Relaxed structures: Sr2RuTaO6

In Sr2RuTaO6, every Sr atom was replaced by Ca, Ba or Pb. Each began in the structure of Sr2RuTaO6, and the atoms and the lattice relaxed within its symmetry.

Ba2RuTaO6 (P4/mmm), spin-polarized, relaxed in PBEsol (VASP):
{"group": "P4/mmm", "cell": {"a": 4.055, "c": 8.044}, "sites": [["Ba", "2h", 0.5, 0.5, 0.2308], ["O", "2e", 0, 0.5, 0.5], ["O", "2f", 0, 0.5, 0], ["O", "2g", 0, 0, 0.2561], ["Ru", "1a", 0, 0, 0], ["Ta", "1b", 0, 0, 0.5]]}

Ca2RuTaO6 (P4/mmm), held on the lattice of Sr2RuTaO6, spin-polarized, relaxed in PBEsol (VASP):
{"group": "P4/mmm", "cell": {"a": 3.986, "c": 7.916}, "sites": [["Ca", "2h", 0.5, 0.5, 0.208], ["O", "2e", 0, 0.5, 0.5], ["O", "2f", 0, 0.5, 0], ["O", "2g", 0, 0, 0.2534], ["Ru", "1a", 0, 0, 0], ["Ta", "1b", 0, 0, 0.5]]}
